Relaxed structures: Na6O2BrCl

In Na6O2BrCl, one Cl atom in 4 was replaced by S, Se or I. All runs used one cell of 40 atoms, in which the atoms and the lattice relaxed.

S substituting for Cl in Na6O2BrCl (Fm-3m), 1 in 4, spin-polarized, relaxed in r2SCAN (VASP):
{"group": "Pm-3m", "cell": {"a": 8.985}, "sites": [["Br", "1a", 0, 0, 0], ["Br", "3c", 0, 0.5, 0.5], ["Cl", "3d", 0, 0, 0.5], ["Na", "12i", 0, 0.252, 0.252], ["Na", "12j", 0.2588, 0.2588, 0.5], ["O", "8g", 0.2495, 0.2495, 0.2495], ["S", "1b", 0.5, 0.5, 0.5]]}

S substituting for Cl in Na6O2BrCl (Fm-3m), 1 in 4, spin-polarized, relaxed in PBEsol (VASP):
{"group": "Pm-3m", "cell": {"a": 9.026}, "sites": [["Br", "1a", 0, 0, 0], ["Br", "3c", 0, 0.5, 0.5], ["Cl", "3d", 0, 0, 0.5], ["Na", "12i", 0, 0.2519, 0.2519], ["Na", "12j", 0.2579, 0.2579, 0.5], ["O", "8g", 0.2493, 0.2493, 0.2493], ["S", "1b", 0.5, 0.5, 0.5]]}

Se substituting for Cl in Na6O2BrCl (Fm-3m), 1 in 4, spin-polarized, relaxed in r2SCAN (VASP):
{"group": "Pm-3m", "cell": {"a": 9.007}, "sites": [["Br", "1a", 0, 0, 0], ["Br", "3c", 0, 0.5, 0.5], ["Cl", "3d", 0, 0, 0.5], ["Na", "12i", 0, 0.2514, 0.2514], ["Na", "12j", 0.2552, 0.2552, 0.5], ["O", "8g", 0.2487, 0.2487, 0.2487], ["Se", "1b", 0.5, 0.5, 0.5]]}

Se substituting for Cl in Na6O2BrCl (Fm-3m), 1 in 4, spin-polarized, relaxed in PBEsol (VASP):
{"group": "Pm-3m", "cell": {"a": 9.049}, "sites": [["Br", "1a", 0, 0, 0], ["Br", "3c", 0, 0.5, 0.5], ["Cl", "3d", 0, 0, 0.5], ["Na", "12i", 0, 0.2513, 0.2513], ["Na", "12j", 0.2548, 0.2548, 0.5], ["O", "8g", 0.2487, 0.2487, 0.2487], ["Se", "1b", 0.5, 0.5, 0.5]]}

I substituting for Cl in Na6O2BrCl (Fm-3m), 1 in 4, relaxed in r2SCAN (VASP):
{"group": "Pm-3m", "cell": {"a": 9.04}, "sites": [["Br", "1a", 0, 0, 0], ["Br", "3c", 0, 0.5, 0.5], ["Cl", "3d", 0, 0, 0.5], ["I", "1b", 0.5, 0.5, 0.5], ["Na", "12i", 0, 0.2487, 0.2487], ["Na", "12j", 0.2455, 0.2455, 0.5], ["O", "8g", 0.2487, 0.2487, 0.2487]]}

I substituting for Cl in Na6O2BrCl (Fm-3m), 1 in 4, relaxed in PBEsol (VASP):
{"group": "Pm-3m", "cell": {"a": 9.078}, "sites": [["Br", "1a", 0, 0, 0], ["Br", "3c", 0, 0.5, 0.5], ["Cl", "3d", 0, 0, 0.5], ["I", "1b", 0.5, 0.5, 0.5], ["Na", "12i", 0, 0.2488, 0.2488], ["Na", "12j", 0.2452, 0.2452, 0.5], ["O", "8g", 0.2487, 0.2487, 0.2487]]}
